Relaxed structures: Sn3GeO8

In Sn3GeO8, every Ge atom was replaced by Si or Hf. Each began in the structure of Sn3GeO8, and the atoms and the lattice relaxed within its symmetry.

Sn3SiO8 (P2/m), held on the lattice of Sn3GeO8, relaxed in PBE (VASP):
{"group": "P2/m", "cell": {"a": 4.729, "b": 3.172, "c": 9.505, "beta": 90.65}, "sites": [["O", "2m", 0.2693, 0, 0.132], ["O", "2m", 0.3187, 0, 0.6639], ["O", "2n", 0.1771, 0.5, 0.9162], ["O", "2n", 0.191, 0.5, 0.3973], ["Si", "1a", 0, 0, 0], ["Sn", "1c", 0, 0, 0.5], ["Sn", "2n", 0.4918, 0.5, 0.2316]]}
